Crystal record: Bi2In2STe5 (P2/m)

Bi2In2STe5 was derived from Bi2Sb2STe5 (P2/m; itself made from Sb2Te3 by substitution) by replacing Sb by In.

r2SCAN+D3(BJ): meta-GGA DFT (VASP), gave the structure
rev-vdW-DF2: plane-wave DFT (VASP), relaxed for itself
LDA: plane-wave DFT (GPAW), at the r2SCAN+D3(BJ) geometry

Computing times, on virtual CPUs of a shared Intel Xeon server
Method | k-points | One run
r2SCAN+D3(BJ) (VASP) | 4×7×3 | not given
r2SCAN+D3(BJ) (GPAW) | 4×7×3 | 10 min on 8 CPUs
rev-vdW-DF2 (VASP) | 4×7×3 | not given
LDA (GPAW) | 4×7×3 | 3.8 min on 2 CPUs
mBEEF (VASP) | 4×7×3 | not given
r2SCAN+rVV10 (VASP) | 4×7×3 | not given
HSE06+D3(BJ) (VASP) | 2×4×2 | not given
HSE12s (VASP) | 2×4×2 | not given
One run is the wall time to compute the 10-atom cell from scratch, at fixed geometry with those k-points, plus any analysis of its bands, orbitals and charges, which differs between methods.

A machine-learned potential finds that this structure, once disturbed, distorts and gains at least 22 meV per atom. The formation energy's elemental references include the S8 molecule. The density of states is a broadened average over interpolated bands, and can be 20% or more from the value at the Fermi level itself.

The crystal is monoclinic (P2/m). Its primitive cell in POSCAR format:
Bi2In2STe5
1.0
7.3243 0 -0.0589
0 4.2646 0
-2.4218 0 10.1458
S In Te Bi
1 2 5 2
Direct
0 0 0
0.0992 0.5 0.8229
0.9008 0.5 0.1771
0.7925 0 0.3351
0.2075 0 0.6649
0.2705 0.5 0.3595
0.7295 0.5 0.6405
0.5 0.5 0
0.6118 0 0.8069
0.3882 0 0.1931

Property | Method and value
Formation energy (eV/atom) | r2SCAN+D3(BJ) gives −0.319, rev-vdW-DF2 gives −0.240
Volume per atom (Å³) | r2SCAN+D3(BJ) gives 31.63, rev-vdW-DF2 gives 31.48
Density of states within 0.4 eV of E_F (states/eV per atom) | r2SCAN+D3(BJ) gives 0.35, rev-vdW-DF2 gives 0.42, LDA gives 0.43

It has no band gap in r2SCAN+D3(BJ), and the states at the Fermi level are mainly Te p.